Relaxed structures: HfSnSi2O8

Shear strain was applied to HfSnSi2O8 between [100] and [001]. The strain is the decrease of the right angle between them, in hundredths of a radian. Only the atoms relaxed in the strained cells.

HfSnSi2O8 (I-4m2), +1.5% shear strain between [100] and [001], relaxed in PBE (VASP):
{"group": "Cm", "cell": {"a": 8.896, "b": 6.608, "c": 6.055, "beta": 132.03}, "sites": [["Hf", "2a", 0.4995, 0.5, 0.9996], ["O", "2a", 0.182, 0, 0.8661], ["O", "2a", 0.1874, 0.5, 0.759], ["O", "2a", 0.3154, 0, 0.3843], ["O", "2a", 0.3163, 0.5, 0.5009], ["O", "4b", 0.0016, 0.1829, 0.3173], ["O", "4b", 0.4983, 0.186, 0.9282], ["Si", "2a", 0.0009, 0, 0.5009], ["Si", "2a", 0.499, 0, 0.749], ["Sn", "2a", 0.4996, 0, 0.2494]]}

HfSnSi2O8 (I-4m2), +3% shear strain between [100] and [001], relaxed in PBE (VASP):
{"group": "Cm", "cell": {"a": 8.829, "b": 6.608, "c": 6.056, "beta": 131.56}, "sites": [["Hf", "2a", 0.499, 0.5, 0.9993], ["O", "2a", 0.1811, 0, 0.8649], ["O", "2a", 0.189, 0.5, 0.7622], ["O", "2a", 0.3154, 0.5, 0.5002], ["O", "2a", 0.3168, 0, 0.3846], ["O", "4b", 0.0032, 0.1829, 0.3189], ["O", "4b", 0.4966, 0.186, 0.9266], ["Si", "2a", 0.0018, 0, 0.5018], ["Si", "2a", 0.4981, 0, 0.748], ["Sn", "2a", 0.4991, 0, 0.2482]]}

HfSnSi2O8 (I-4m2), +4.5% shear strain between [100] and [001], relaxed in PBE (VASP):
{"group": "Cm", "cell": {"a": 8.762, "b": 6.608, "c": 6.056, "beta": 131.09}, "sites": [["Hf", "2a", 0.4986, 0.5, 0.9993], ["O", "2a", 0.1802, 0, 0.8636], ["O", "2a", 0.1908, 0.5, 0.766], ["O", "2a", 0.3144, 0.5, 0.4993], ["O", "2a", 0.3182, 0, 0.385], ["O", "4b", 0.0049, 0.183, 0.3205], ["O", "4b", 0.4949, 0.186, 0.9249], ["Si", "2a", 0.0026, 0, 0.5025], ["Si", "2a", 0.4972, 0, 0.7471], ["Sn", "2a", 0.4985, 0, 0.2464]]}
